Relaxed structures: NiPt

Films of NiPt with (11-20) faces were cut to different thicknesses. Each has the bulk's composition, and bare surfaces. The in-plane lattice was held at the bulk's, and all atoms relaxed.

The (11-20) surface of NiPt (P-6m2), 5.4 Å film, spin-polarized, relaxed in PBEsol (VASP):
8
Lattice="4.1832 0 0 0 4.6497 0 0 0 17.0225" pbc="T T F"
Pt 2.092 0.839 6.522
Ni 0 2.209 6.808
Pt 2.092 3.173 7.783
Ni 0 4.628 7.807
Pt 2.092 0.849 9.24
Ni 0 2.303 9.216
Ni 0 4.534 10.215
Pt 2.092 3.164 10.501

The (11-20) surface of NiPt (P-6m2), 6.7 Å film, spin-polarized, relaxed in PBEsol (VASP):
10
Lattice="4.1832 0 0 0 4.6497 0 0 0 18.3634" pbc="T T F"
Pt 2.092 0.834 6.567
Ni 0 2.179 6.808
Pt 2.092 3.167 7.761
Ni 0 4.609 7.869
Pt 2.092 0.815 9.182
Ni 0 2.407 9.182
Ni 0 4.609 10.495
Pt 2.092 3.167 10.603
Ni 0 2.179 11.555
Pt 2.092 0.834 11.796

The (11-20) surface of NiPt (P-6m2), 8.0 Å film, spin-polarized, relaxed in PBEsol (VASP):
12
Lattice="4.1832 0 0 0 4.6497 0 0 0 19.7042" pbc="T T F"
Pt 2.092 0.824 6.54
Ni 0 2.159 6.826
Pt 2.092 3.161 7.779
Ni 0 4.597 7.896
Pt 2.092 0.826 9.175
Ni 0 2.383 9.222
Ni 0 0.058 10.483
Pt 2.092 3.151 10.529
Ni 0 2.272 11.808
Pt 2.092 0.836 11.925
Ni 0 4.484 12.878
Pt 2.092 3.148 13.164

The (11-20) surface of NiPt (P-6m2), 9.4 Å film, spin-polarized, relaxed in PBEsol (VASP):
14
Lattice="4.1832 0 0 0 4.6497 0 0 0 21.0451" pbc="T T F"
Pt 2.092 0.811 6.566
Ni 0 2.144 6.845
Pt 2.092 3.148 7.758
Ni 0 4.579 7.905
Pt 2.092 0.822 9.194
Ni 0 2.385 9.239
Ni 0 0.061 10.523
Pt 2.092 3.159 10.523
Ni 0 2.385 11.806
Pt 2.092 0.822 11.851
Ni 0 4.579 13.14
Pt 2.092 3.148 13.287
Ni 0 2.144 14.2
Pt 2.092 0.811 14.479
